Relaxed structures: Sc2TiN3

In Sc2TiN3, every N atom was replaced by C, O, P or As. Each began in the structure of Sc2TiN3, and the atoms and the lattice relaxed within its symmetry.

Sc2TiC3 (P-3m1), relaxed in PBEsol (VASP):
{"group": "P-3m1", "cell": {"a": 3.179, "c": 7.893}, "sites": [["C", "1b", 0, 0, 0.5], ["C", "2d", "1/3", "2/3", 0.8523], ["Sc", "2d", "1/3", "2/3", 0.3269], ["Ti", "1a", 0, 0, 0]]}

Sc2TiO3 (P-3m1), unstable to distortion according to a learned potential, relaxed in PBEsol (VASP):
{"group": "P-3m1", "cell": {"a": 3.093, "c": 7.479}, "sites": [["O", "1b", 0, 0, 0.5], ["O", "2d", "1/3", "2/3", 0.8398], ["Sc", "2d", "1/3", "2/3", 0.3252], ["Ti", "1a", 0, 0, 0]]}

Sc2TiP3 (P-3m1), relaxed in PBEsol (VASP):
{"group": "P-3m1", "cell": {"a": 3.624, "c": 8.94}, "sites": [["P", "1b", 0, 0, 0.5], ["P", "2d", "1/3", "2/3", 0.8457], ["Sc", "2d", "1/3", "2/3", 0.3276], ["Ti", "1a", 0, 0, 0]]}

Sc2TiAs3 (P-3m1), relaxed in PBEsol (VASP):
{"group": "P-3m1", "cell": {"a": 3.748, "c": 9.238}, "sites": [["As", "1b", 0, 0, 0.5], ["As", "2d", "1/3", "2/3", 0.8445], ["Sc", "2d", "1/3", "2/3", 0.3281], ["Ti", "1a", 0, 0, 0]]}

Sc2TiO3 (P-3m1), held on the lattice of Sc2TiN3, relaxed in r2SCAN (VASP):
{"group": "P-3m1", "cell": {"a": 3.111, "c": 7.667}, "sites": [["O", "1b", 0, 0, 0.5], ["O", "2d", "1/3", "2/3", 0.8376], ["Sc", "2d", "1/3", "2/3", 0.3251], ["Ti", "1a", 0, 0, 0]]}

Sc2TiO3 (P-3m1), held on the lattice of Sc2TiN3, relaxed in PBEsol (VASP):
{"group": "P-3m1", "cell": {"a": 3.085, "c": 7.605}, "sites": [["O", "1b", 0, 0, 0.5], ["O", "2d", "1/3", "2/3", 0.8394], ["Sc", "2d", "1/3", "2/3", 0.3257], ["Ti", "1a", 0, 0, 0]]}
